Relaxed structures: LiBeAs

Films of LiBeAs with (11-20) faces were cut to different thicknesses. Each has the bulk's composition, and bare surfaces. Indices refer to the conventional cell of the ordered crystal (P63mc). The in-plane lattice was held at the bulk's, and all atoms relaxed.

LiBeAs (P63mc), relaxed in HSE06:
{"group": "P6_3mc", "cell": {"a": 3.845, "c": 6.205}, "sites": [["As", "2b", "1/3", "2/3", 0.7881], ["Be", "2b", "1/3", "2/3", 0.1781], ["Li", "2a", 0, 0, 0.4991]]}

The (11-20) surface of LiBeAs (P63mc), 3.8 Å film, relaxed in HSE06:
12
Lattice="6.2071 0 0 0 6.6611 0 0 0 14.9192" pbc="T T F"
Li 3.251 3.301 6.207
Li 0.147 3.36 6.207
As 1.129 1.071 6.562
As 4.233 5.59 6.562
Be 5.146 0.902 6.856
Be 2.043 5.76 6.856
Be 2.043 2.429 8.063
Be 5.146 4.232 8.063
As 4.233 2.26 8.358
As 1.129 4.401 8.358
Li 0.147 0.03 8.713
Li 3.251 6.632 8.713

The (11-20) surface of LiBeAs (P63mc), 3.8 Å film, relaxed in PBEsol:
12
Lattice="6.1737 0 0 0 6.6485 0 0 0 14.9192" pbc="T T F"
Li 3.231 3.28 6.205
Li 0.144 3.368 6.205
As 1.129 1.068 6.551
As 4.215 5.58 6.551
Be 5.115 0.91 6.849
Be 2.029 5.739 6.849
Be 2.029 2.415 8.07
Be 5.115 4.234 8.07
As 4.215 2.256 8.368
As 1.129 4.393 8.368
Li 0.144 0.044 8.714
Li 3.231 6.604 8.714

The (11-20) surface of LiBeAs (P63mc), 3.8 Å film, relaxed in r2SCAN:
12
Lattice="6.2433 0 0 0 6.6753 0 0 0 14.9192" pbc="T T F"
Li 3.285 3.306 6.19
Li 0.163 3.37 6.19
As 1.124 1.07 6.567
As 4.246 5.605 6.567
Be 5.173 0.898 6.864
Be 2.051 5.777 6.864
Be 2.051 2.439 8.055
Be 5.173 4.236 8.055
As 4.246 2.268 8.352
As 1.124 4.408 8.352
Li 0.163 0.032 8.729
Li 3.285 6.643 8.729

The (11-20) surface of LiBeAs (P63mc), 5.8 Å film, relaxed in HSE06:
18
Lattice="6.2071 0 0 0 6.6611 0 0 0 16.8383" pbc="T T F"
As 1.218 1.169 6.367
As 4.321 5.492 6.367
Li 2.934 3.266 6.493
Li 6.038 3.395 6.493
Be 5.252 0.81 6.699
Be 2.149 5.851 6.699
Li 0.405 0.001 8.419
Be 1.898 2.118 8.419
As 4.363 2.226 8.419
As 1.259 4.435 8.419
Be 5.002 4.543 8.419
Li 3.508 6.66 8.419
Be 5.252 0.81 10.139
Be 2.149 5.851 10.139
Li 2.934 3.266 10.345
Li 6.038 3.395 10.345
As 1.218 1.169 10.471
As 4.321 5.492 10.471

The (11-20) surface of LiBeAs (P63mc), 5.8 Å film, relaxed in PBEsol:
18
Lattice="6.1737 0 0 0 6.6485 0 0 0 16.8383" pbc="T T F"
As 1.217 1.164 6.368
As 4.304 5.485 6.368
Li 2.93 3.255 6.481
Li 6.017 3.393 6.481
Be 5.216 0.824 6.699
Be 2.129 5.824 6.699
Li 3.469 0.005 8.419
Be 1.888 2.113 8.419
As 4.34 2.228 8.419
As 1.253 4.42 8.419
Be 4.975 4.535 8.419
Li 0.382 6.644 8.419
Be 5.216 0.824 10.139
Be 2.129 5.824 10.139
Li 2.93 3.255 10.357
Li 6.017 3.393 10.357
As 1.217 1.164 10.47
As 4.304 5.485 10.47

The (11-20) surface of LiBeAs (P63mc), 5.8 Å film, relaxed in r2SCAN:
18
Lattice="6.2433 0 0 0 6.6753 0 0 0 16.8383" pbc="T T F"
As 1.217 1.168 6.369
As 4.339 5.507 6.369
Li 2.96 3.264 6.481
Li 6.081 3.411 6.481
Be 5.285 0.808 6.689
Be 2.164 5.867 6.689
Li 3.531 0.005 8.419
Be 1.902 2.129 8.419
As 4.387 2.23 8.419
As 1.265 4.446 8.419
Be 5.024 4.546 8.419
Li 0.409 6.67 8.419
Be 5.285 0.808 10.149
Be 2.164 5.867 10.149
Li 2.96 3.264 10.357
Li 6.081 3.411 10.357
As 1.217 1.168 10.469
As 4.339 5.507 10.469

The (11-20) surface of LiBeAs (P63mc), 7.7 Å film, relaxed in HSE06:
24
Lattice="6.2071 0 0 0 6.6611 0 0 0 18.7575" pbc="T T F"
Li 2.95 3.262 6.402
Li 6.053 3.399 6.402
As 1.22 1.14 6.465
As 4.323 5.521 6.465
Be 5.258 0.826 6.723
Be 2.155 5.835 6.723
As 4.39 2.221 8.305
As 1.286 4.441 8.305
Be 1.958 2.192 8.381
Be 5.061 4.469 8.381
Li 3.277 0.027 8.599
Li 0.173 6.634 8.599
Li 0.173 3.303 10.159
Li 3.277 3.358 10.159
Be 5.061 1.138 10.377
Be 1.958 5.523 10.377
As 1.286 1.11 10.453
As 4.39 5.551 10.453
Be 2.155 2.505 12.034
Be 5.258 4.156 12.034
As 4.323 2.19 12.293
As 1.22 4.471 12.293
Li 6.053 0.069 12.356
Li 2.95 6.592 12.356

The (11-20) surface of LiBeAs (P63mc), 7.7 Å film, relaxed in PBEsol:
24
Lattice="6.1737 0 0 0 6.6485 0 0 0 18.7575" pbc="T T F"
Li 2.946 3.251 6.399
Li 6.032 3.397 6.399
As 1.218 1.136 6.47
As 4.305 5.513 6.47
Be 5.223 0.837 6.724
Be 2.136 5.811 6.724
As 4.369 2.22 8.312
As 1.282 4.428 8.312
Be 1.947 2.19 8.386
Be 5.034 4.459 8.386
Li 3.247 0.032 8.594
Li 0.16 6.616 8.594
Li 0.16 3.292 10.164
Li 3.247 3.357 10.164
As 1.282 1.104 10.446
Be 5.034 1.135 10.371
Be 1.947 5.514 10.371
As 4.369 5.545 10.446
Be 2.136 2.487 12.034
Be 5.223 4.162 12.034
As 4.305 2.189 12.287
As 1.218 4.46 12.287
Li 6.032 0.073 12.358
Li 2.946 6.575 12.358

The (11-20) surface of LiBeAs (P63mc), 7.7 Å film, relaxed in r2SCAN:
24
Lattice="6.2433 0 0 0 6.6753 0 0 0 18.7575" pbc="T T F"
Li 2.975 3.264 6.386
Li 6.097 3.411 6.386
As 1.218 1.137 6.462
As 4.34 5.538 6.462
Be 5.289 0.825 6.718
Be 2.167 5.851 6.718
As 4.412 2.225 8.299
As 1.291 4.45 8.299
Be 1.965 2.199 8.37
Be 5.086 4.476 8.37
Li 3.304 0.029 8.601
Li 0.183 6.647 8.601
Li 0.183 3.309 10.157
Li 3.304 3.366 10.157
Be 5.086 1.139 10.387
Be 1.965 5.537 10.387
As 1.291 1.113 10.458
As 4.412 5.563 10.458
Be 2.167 2.513 12.039
Be 5.289 4.162 12.039
As 4.34 2.2 12.296
As 1.218 4.475 12.296
Li 6.097 0.073 12.371
Li 2.975 6.602 12.371

The (11-20) surface of LiBeAs (P63mc), 9.6 Å film, relaxed in HSE06:
30
Lattice="6.2071 0 0 0 6.6611 0 0 0 20.6767" pbc="T T F"
As 1.217 1.14 6.428
Li 2.962 3.264 6.42
Li 6.065 3.397 6.42
As 4.321 5.521 6.428
Be 5.251 0.834 6.723
Be 2.147 5.827 6.723
Be 1.944 2.185 8.362
As 4.385 2.239 8.351
As 1.281 4.422 8.351
Be 5.047 4.476 8.362
Li 3.303 0.053 8.54
Li 0.199 6.608 8.54
As 1.327 1.148 10.338
Be 5.117 1.106 10.338
Li 3.064 3.277 10.338
Li 6.167 3.384 10.338
As 4.431 5.513 10.338
Be 2.013 5.555 10.338
Li 3.303 0.053 12.137
Li 0.199 6.608 12.137
Be 1.944 2.185 12.314
As 4.385 2.239 12.326
As 1.281 4.422 12.326
Be 5.047 4.476 12.314
Be 5.251 0.834 13.954
Be 2.147 5.827 13.954
As 1.217 1.14 14.249
As 4.321 5.521 14.249
Li 2.962 3.264 14.257
Li 6.065 3.397 14.257

The (11-20) surface of LiBeAs (P63mc), 9.6 Å film, relaxed in PBEsol:
30
Lattice="6.1737 0 0 0 6.6485 0 0 0 20.6767" pbc="T T F"
As 1.217 1.136 6.434
Li 2.957 3.253 6.414
Li 6.044 3.395 6.414
As 4.303 5.513 6.434
Be 5.216 0.846 6.723
Be 2.13 5.803 6.723
Be 1.933 2.182 8.366
As 4.363 2.237 8.353
As 1.276 4.412 8.353
Be 5.02 4.466 8.366
Li 3.272 0.053 8.54
Li 0.186 6.595 8.54
As 1.322 1.145 10.338
Be 5.086 1.105 10.338
Li 3.049 3.274 10.338
Li 6.136 3.374 10.338
Be 1.999 5.543 10.338
As 4.409 5.504 10.338
Li 3.272 0.053 12.137
Li 0.186 6.595 12.137
Be 1.933 2.182 12.31
As 4.363 2.237 12.323
As 1.276 4.412 12.323
Be 5.02 4.466 12.31
Be 5.216 0.846 13.953
Be 2.13 5.803 13.953
As 1.217 1.136 14.242
As 4.303 5.513 14.242
Li 2.957 3.253 14.262
Li 6.044 3.395 14.262

The (11-20) surface of LiBeAs (P63mc), 9.6 Å film, relaxed in r2SCAN:
30
Lattice="6.2433 0 0 0 6.6753 0 0 0 20.6767" pbc="T T F"
As 1.216 1.138 6.424
Li 2.986 3.264 6.404
Li 6.108 3.411 6.404
As 4.337 5.537 6.424
Be 5.282 0.832 6.714
Be 2.16 5.843 6.714
As 4.408 2.243 8.344
As 1.287 4.432 8.344
Be 1.947 2.192 8.356
Be 5.069 4.483 8.356
Li 3.33 0.057 8.538
Li 0.208 6.619 8.538
Be 5.146 1.11 10.338
As 1.331 1.15 10.338
Li 3.094 3.278 10.338
Li 6.215 3.397 10.338
As 4.453 5.525 10.338
Be 2.024 5.565 10.338
Li 3.33 0.057 12.139
Li 0.208 6.619 12.139
Be 1.947 2.192 12.32
As 4.408 2.243 12.332
As 1.287 4.432 12.332
Be 5.069 4.483 12.32
Be 5.282 0.832 13.963
Be 2.16 5.843 13.963
As 1.216 1.138 14.252
Li 2.986 3.264 14.272
Li 6.108 3.411 14.272
As 4.337 5.537 14.252
